Relaxed structures: Sc7GaN8

In Sc7GaN8, one N atom in 24 (site 2 of 4) was replaced by C or O. All runs used one cell of 48 atoms, in which the atoms and the lattice relaxed.

Sc7GaN8 (C2/m), relaxed in r2SCAN:
{"group": "C2/m", "cell": {"a": 13.817, "b": 3.16, "c": 10.455, "beta": 128.57}, "sites": [["Ga", "2b", 0, 0.5, 0], ["N", "4i", 0.0602, 0, 0.1803], ["N", "4i", 0.062, 0.5, 0.6883], ["N", "4i", 0.1876, 0.5, 0.0629], ["N", "4i", 0.1879, 0, 0.5619], ["Sc", "2c", 0, 0, 0.5], ["Sc", "4i", 0.1243, 0.5, 0.3724], ["Sc", "4i", 0.1244, 0, 0.877], ["Sc", "4i", 0.248, 0, 0.2471]]}

Sc7GaN8 (C2/m), relaxed in PBEsol:
{"group": "C2/m", "cell": {"a": 13.735, "b": 3.142, "c": 10.388, "beta": 128.58}, "sites": [["Ga", "2b", 0, 0.5, 0], ["N", "4i", 0.0605, 0, 0.1812], ["N", "4i", 0.062, 0.5, 0.6882], ["N", "4i", 0.1878, 0, 0.562], ["N", "4i", 0.1883, 0.5, 0.0632], ["Sc", "2c", 0, 0, 0.5], ["Sc", "4i", 0.1242, 0.5, 0.3722], ["Sc", "4i", 0.1247, 0, 0.8769], ["Sc", "4i", 0.2484, 0, 0.2476]]}

Sc7GaN8 (C2/m), relaxed in r2SCAN+rVV10:
{"group": "C2/m", "cell": {"a": 13.788, "b": 3.154, "c": 10.434, "beta": 128.57}, "sites": [["Ga", "2b", 0, 0.5, 0], ["N", "4i", 0.0602, 0, 0.1803], ["N", "4i", 0.062, 0.5, 0.6883], ["N", "4i", 0.1876, 0.5, 0.0629], ["N", "4i", 0.1878, 0, 0.5619], ["Sc", "2c", 0, 0, 0.5], ["Sc", "4i", 0.1243, 0.5, 0.3723], ["Sc", "4i", 0.1244, 0, 0.877], ["Sc", "4i", 0.248, 0, 0.2472]]}

C substituting for N (site 2 of 4) in Sc7GaN8 (C2/m), 1 in 24, relaxed in r2SCAN:
48
Lattice="-6.9073 -4.7567 -0.0063 -6.9073 4.7567 -0.0063 -0.371 -4.7567 -8.1922" pbc="T T T"
Ga -7.175 -7.928 -8.166
N -5.108 -4.746 -7.686
C -12.031 -3.171 -7.696
N -5.108 -1.597 -7.686
Sc -9.793 -6.345 -7.197
Sc -2.886 -4.754 -7.19
Sc -9.81 -3.171 -7.197
N -7.647 -6.32 -6.696
N -7.627 -3.171 -6.715
N -7.647 -0.022 -6.696
Sc -5.477 -6.32 -6.155
Sc -5.47 -3.171 -6.173
Sc -5.477 -0.023 -6.155
N -10.174 -4.763 -5.636
N -3.267 -3.171 -5.643
N -10.174 -1.579 -5.636
Sc -8.001 -4.754 -5.149
Sc -1.089 -3.171 -5.145
Sc -8.001 -1.588 -5.149
N -5.828 -4.751 -4.608
N -12.741 -3.171 -4.61
N -5.828 -1.592 -4.608
Sc -10.549 -3.171 -4.112
Sc -3.634 -1.586 -4.102
Sc -10.541 0.001 -4.108
N -8.359 -3.171 -3.591
N -1.454 -1.588 -3.588
N -8.361 0.002 -3.594
Sc -6.191 -3.171 -3.05
Sc -13.105 -1.589 -3.06
Sc -6.197 0.004 -3.054
N -4.011 -3.171 -2.568
N -10.918 -1.591 -2.569
N -4.011 0.006 -2.562
Sc -8.707 -4.75 -2.029
Sc -8.707 -1.592 -2.029
Sc -8.72 1.586 -2.033
N -6.56 -4.778 -1.518
N -6.56 -1.565 -1.518
N -6.562 1.586 -1.491
Sc -4.383 -1.563 -1.03
Sc -11.29 -0.022 -1.036
Sc -4.385 1.586 -1.011
N -9.093 -3.171 -0.523
N -2.164 -1.579 -0.518
N -9.071 -0.007 -0.524
Ga -6.917 0.003 -0.006
Ga -6.917 3.168 -0.006

C substituting for N (site 2 of 4) in Sc7GaN8 (C2/m), 1 in 24, relaxed in PBEsol:
48
Lattice="-6.8654 -4.7275 -0.0078 -6.8654 4.7275 -0.0078 -0.3707 -4.7275 -8.14" pbc="T T T"
Ga -7.137 -7.879 -8.117
N -5.071 -4.717 -7.635
C -11.95 -3.152 -7.647
N -5.071 -1.586 -7.635
Sc -9.741 -6.306 -7.152
Sc -9.755 -3.152 -7.154
Sc -2.876 -4.725 -7.145
N -7.584 -3.152 -6.666
N -7.604 -6.283 -6.648
N -7.604 -0.02 -6.648
Sc -5.444 -6.282 -6.114
Sc -5.436 -3.152 -6.13
Sc -5.444 -0.021 -6.114
N -10.114 -4.734 -5.602
N -3.251 -3.152 -5.607
N -10.114 -1.57 -5.602
Sc -7.954 -4.725 -5.119
Sc -1.084 -3.152 -5.114
Sc -7.954 -1.579 -5.119
N -5.792 -4.722 -4.581
N -12.664 -3.152 -4.584
N -5.792 -1.581 -4.581
Sc -10.486 -3.152 -4.088
Sc -3.614 -1.577 -4.076
Sc -10.479 0.001 -4.084
N -8.31 -3.152 -3.569
N -1.447 -1.578 -3.564
N -8.312 0.002 -3.572
Sc -6.154 -3.152 -3.031
Sc -13.025 -1.58 -3.043
Sc -6.16 0.004 -3.035
N -3.986 -3.152 -2.553
N -10.852 -1.581 -2.555
N -3.986 0.006 -2.548
Sc -8.658 -4.722 -2.022
Sc -8.658 -1.581 -2.022
Sc -8.67 1.576 -2.026
N -6.519 -4.747 -1.516
N -6.519 -1.557 -1.516
N -6.52 1.576 -1.49
Sc -4.352 -1.555 -1.025
Sc -11.217 -0.021 -1.032
Sc -4.353 1.576 -1.006
N -9.044 -3.152 -0.524
N -2.16 -1.569 -0.518
N -9.025 -0.007 -0.526
Ga -6.872 0.001 -0.008
Ga -6.872 3.15 -0.008

C substituting for N (site 2 of 4) in Sc7GaN8 (C2/m), 1 in 24, relaxed in r2SCAN+rVV10:
48
Lattice="-6.8926 -4.748 -0.0067 -6.8926 4.748 -0.0067 -0.3707 -4.748 -8.1764" pbc="T T T"
Ga -7.165 -7.913 -8.153
N -5.097 -4.737 -7.671
C -12.005 -3.165 -7.681
N -5.097 -1.594 -7.671
Sc -9.774 -6.333 -7.184
Sc -2.882 -4.745 -7.177
Sc -9.789 -3.165 -7.185
N -7.631 -6.309 -6.684
N -7.611 -3.165 -6.702
N -7.631 -0.022 -6.684
Sc -5.459 -3.165 -6.16
Sc -5.466 -6.309 -6.144
Sc -5.466 -0.022 -6.144
N -10.152 -4.754 -5.626
N -3.261 -3.165 -5.632
N -10.152 -1.576 -5.626
Sc -7.984 -4.745 -5.14
Sc -1.087 -3.165 -5.137
Sc -7.984 -1.585 -5.14
N -5.816 -4.742 -4.598
N -12.714 -3.165 -4.601
N -5.816 -1.589 -4.598
Sc -3.627 -4.747 -4.094
Sc -10.527 -3.165 -4.105
Sc -3.627 -1.583 -4.094
N -8.341 -3.165 -3.585
N -1.451 -1.585 -3.581
N -8.343 0.002 -3.588
Sc -13.077 -1.586 -3.054
Sc -6.178 -3.165 -3.044
Sc -6.184 0.004 -3.048
N -4.002 -3.165 -2.562
N -10.894 -1.588 -2.564
N -4.002 0.006 -2.557
Sc -8.69 -4.742 -2.027
Sc -8.69 -1.589 -2.027
Sc -8.702 1.583 -2.031
N -6.546 -4.769 -1.514
N -6.546 -1.562 -1.514
N -6.547 1.583 -1.488
Sc -4.372 -1.561 -1.027
Sc -11.265 -0.022 -1.034
Sc -4.375 1.583 -1.009
N -9.071 -3.165 -0.522
N -2.159 -1.576 -0.517
N -9.052 -0.007 -0.524
Ga -6.901 0.002 -0.007
Ga -6.901 3.163 -0.007

O substituting for N (site 2 of 4) in Sc7GaN8 (C2/m), 1 in 24, relaxed in r2SCAN:
48
Lattice="-6.9274 -4.7275 -0.0206 -6.9274 4.7275 -0.0206 -0.3892 -4.7275 -8.1622" pbc="T T T"
Ga -7.295 -4.743 -8.18
Ga -7.295 -1.561 -8.18
N -5.127 -4.742 -7.66
O -11.945 -3.152 -7.654
N -5.127 -1.562 -7.66
Sc -9.862 -6.291 -7.178
Sc -2.935 -4.74 -7.157
Sc -9.783 -3.152 -7.18
N -7.642 -6.324 -6.744
N -7.649 -3.152 -6.717
N -7.642 0.021 -6.744
Sc -5.493 -3.152 -6.155
Sc -5.49 -6.293 -6.141
Sc -5.49 -0.011 -6.141
N -10.212 -4.724 -5.653
N -10.212 -1.58 -5.653
N -3.285 -3.152 -5.626
Sc -8.026 -4.729 -5.136
Sc -1.101 -3.152 -5.13
Sc -8.026 -1.575 -5.136
N -5.856 -4.738 -4.61
N -12.776 -3.152 -4.632
N -5.856 -1.565 -4.61
Sc -3.656 -4.723 -4.093
Sc -10.583 -3.152 -4.114
Sc -3.656 -1.58 -4.093
N -8.387 -3.152 -3.605
N -1.457 -1.574 -3.584
N -8.384 -0.002 -3.604
Sc -6.213 -3.152 -3.051
Sc -13.144 -1.579 -3.079
Sc -6.217 0.003 -3.059
N -10.964 -1.566 -2.564
N -4.039 -3.152 -2.542
N -4.036 -0.009 -2.543
Sc -8.761 -1.564 -2.058
Sc -1.834 -0.012 -2.038
Sc -8.746 1.576 -2.042
N -6.584 -4.708 -1.461
N -6.584 -1.596 -1.461
N -6.581 1.576 -1.484
Sc -11.314 -0.01 -1.052
Sc -4.386 -1.565 -1.031
Sc -4.404 1.576 -1.019
N -9.129 -3.152 -0.545
N -2.202 -1.579 -0.521
N -9.13 0.003 -0.542
Ga -7.145 -3.152 -0.071

O substituting for N (site 2 of 4) in Sc7GaN8 (C2/m), 1 in 24, relaxed in PBEsol:
48
Lattice="-6.8843 -4.7001 -0.0212 -6.8843 4.7001 -0.0212 -0.3875 -4.7001 -8.1101" pbc="T T T"
Ga -7.253 -4.712 -8.129
Ga -7.253 -1.555 -8.129
N -5.088 -4.713 -7.609
O -11.876 -3.133 -7.607
N -5.088 -1.554 -7.609
Sc -9.804 -6.256 -7.133
Sc -2.92 -4.711 -7.112
Sc -9.729 -3.133 -7.134
N -7.596 -6.286 -6.694
N -7.604 -3.133 -6.669
N -7.596 0.019 -6.694
Sc -5.454 -6.257 -6.1
Sc -5.456 -3.133 -6.114
Sc -5.454 -0.01 -6.1
N -10.15 -4.695 -5.618
N -3.264 -3.133 -5.59
N -10.15 -1.571 -5.618
Sc -7.976 -4.702 -5.106
Sc -1.095 -3.133 -5.097
Sc -7.976 -1.565 -5.106
N -5.818 -4.71 -4.581
N -12.695 -3.133 -4.603
N -5.818 -1.557 -4.581
Sc -3.634 -4.696 -4.067
Sc -10.518 -3.133 -4.088
Sc -3.634 -1.571 -4.067
N -8.336 -3.133 -3.583
N -1.449 -1.565 -3.561
N -8.334 -0.002 -3.582
Sc -13.062 -1.569 -3.059
Sc -6.174 -3.133 -3.033
Sc -6.178 0.002 -3.038
N -4.012 -3.133 -2.528
N -10.895 -1.557 -2.549
N -4.01 -0.009 -2.528
Sc -8.708 -1.556 -2.048
Sc -1.824 -0.01 -2.027
Sc -8.695 1.567 -2.034
N -6.541 -4.682 -1.459
N -6.541 -1.585 -1.459
N -6.539 1.567 -1.482
Sc -4.356 -1.557 -1.024
Sc -11.24 -0.01 -1.045
Sc -4.371 1.567 -1.013
N -9.08 -3.133 -0.545
N -2.195 -1.57 -0.52
N -9.079 0.003 -0.542
Ga -7.093 -3.133 -0.07

O substituting for N (site 2 of 4) in Sc7GaN8 (C2/m), 1 in 24, relaxed in r2SCAN+rVV10:
48
Lattice="-6.9117 -4.7186 -0.0201 -6.9117 4.7186 -0.0201 -0.3877 -4.7186 -8.1461" pbc="T T T"
Ga -7.279 -4.732 -8.164
Ga -7.279 -1.559 -8.164
N -5.115 -4.733 -7.645
O -11.922 -3.146 -7.64
N -5.115 -1.559 -7.645
Sc -9.84 -6.28 -7.163
Sc -9.762 -3.146 -7.165
Sc -2.928 -4.73 -7.143
N -7.624 -6.312 -6.73
N -7.632 -3.146 -6.704
N -7.624 0.02 -6.73
Sc -5.477 -6.281 -6.128
Sc -5.479 -3.146 -6.142
Sc -5.477 -0.011 -6.128
N -10.189 -4.714 -5.642
N -3.277 -3.146 -5.615
N -10.189 -1.577 -5.642
Sc -8.008 -4.72 -5.127
Sc -1.098 -3.146 -5.12
Sc -8.008 -1.571 -5.127
N -5.842 -4.729 -4.6
N -12.746 -3.146 -4.622
N -5.842 -1.563 -4.6
Sc -3.648 -4.714 -4.084
Sc -10.559 -3.146 -4.105
Sc -3.648 -1.577 -4.084
N -8.367 -3.146 -3.598
N -1.453 -1.571 -3.577
N -8.365 -0.002 -3.597
Sc -13.114 -1.575 -3.071
Sc -6.202 0.003 -3.051
Sc -6.199 -3.146 -3.045
N -10.938 -1.564 -2.558
N -4.029 -3.146 -2.536
N -4.026 -0.009 -2.538
Sc -8.741 -1.562 -2.054
Sc -1.829 -0.011 -2.034
Sc -8.726 1.573 -2.038
N -6.568 -4.699 -1.457
N -6.568 -1.592 -1.457
N -6.566 1.573 -1.48
Sc -4.376 -1.563 -1.028
Sc -11.288 -0.01 -1.048
Sc -4.393 1.573 -1.016
N -9.108 -3.146 -0.543
N -2.196 -1.576 -0.52
N -9.108 0.003 -0.54
Ga -7.124 -3.146 -0.069
